Crystal record: SrVFeP2 (I-4m2)

This crystal was modelled from SrCrFeP2 (I-4m2) by replacing Cr by V.

How was it computed?
Our DFT code relaxed the cell in r2SCAN, with our DFT code's soft PAW datasets, plane waves to 500 eV, Gaussian smearing of 0.1 eV. A copy was also relaxed with PBEsol (our DFT code) and the machine-learned potential PET-OMat-S.

Computing times, on virtual CPUs of a shared AMD EPYC server
Method | k-points | One run
r2SCAN (our DFT code) | 9×9×9 | 1.7 min on 1 CPU
PBEsol (our DFT code) | 9×9×9 | 62 s on 1 CPU
r2SCAN+SOC (VASP) | 9×9×9 | not given
HSE06 (VASP) | 8×8×8 | not given
PET-OMat-S | n/a | under 1 s on 1 CPU
PBEsol+DMFT (w2dynamics) | 12×12×12 | not given
One run is the wall time to compute the 5-atom cell from scratch, at fixed geometry with those k-points, plus any analysis of its bands, orbitals and charges, which differs between methods. HSE06 (VASP) takes its exact exchange from every second k-point along each axis. DMFT's k-points and times are for primitive cells, which can have fewer atoms, and one run covers its bands and all the iterations of its loop.

r2SCAN tends to overstate a metal's moments. The formation energy's elemental references include orthorhombic P. The density of states is a broadened average over interpolated bands, and can be 20% or more from the value at the Fermi level itself. Bulk SrVFeP2 was computed with parallel spins. At its relaxed geometry under PBEsol, the lower of two antiparallel starts ends within 15 meV per magnetic atom, so the true order is left open. That test may not hold for r2SCAN, which finds much larger moments.

Where are the atoms?
The crystal is tetragonal (I-4m2). Its primitive cell in fractional coordinates:
a, b, c = 3.822, 3.822, 6.896 Å; α, β, γ = 106.09°, 73.91°, 90°
P 0.3606 0.6394 0.2789
P 0.6394 0.3606 0.7211
V 0.25 0.25 0.5
Fe 0.75 0.75 0.5
Sr 0 0 0

What is known of its stability?
At 0 K, PBEsol finds no imaginary vibration at the zone centre.

What does the calculation predict?
Formation energy (eV/atom): PBEsol gives −0.849, PET-OMat-S gives −0.812
Spin moment per atom (μB): PBEsol gives 0.21
Volume per atom (Å³): PBEsol gives 17.03, PET-OMat-S gives 17.83
Bulk modulus (GPa): PBEsol gives 78, PET-OMat-S gives 72
Density of states at E_F (states/eV per atom): PBEsol gives 0.87
Shear modulus (GPa): PBEsol gives 32, PET-OMat-S gives 40

The hybrid HSE06 in our DFT code has no result, as its electronic state failed the program's own checks. Dynamical mean-field theory (PBEsol+DMFT in w2dynamics; U = 6.6 eV and J = 0.82 eV on Fe d; U = 4.9 eV and J = 0.64 eV on V d; a static U of 2 eV on P p) describes the paramagnet at 600 K. Such results depend on U and J, and some true Mott insulators stay metals. The paramagnet is a metal whose quasiparticles are damped, so its mass enhancement is rough. It has a mass enhancement of 2.9 and unscreened d moments of up to 1.4 μB.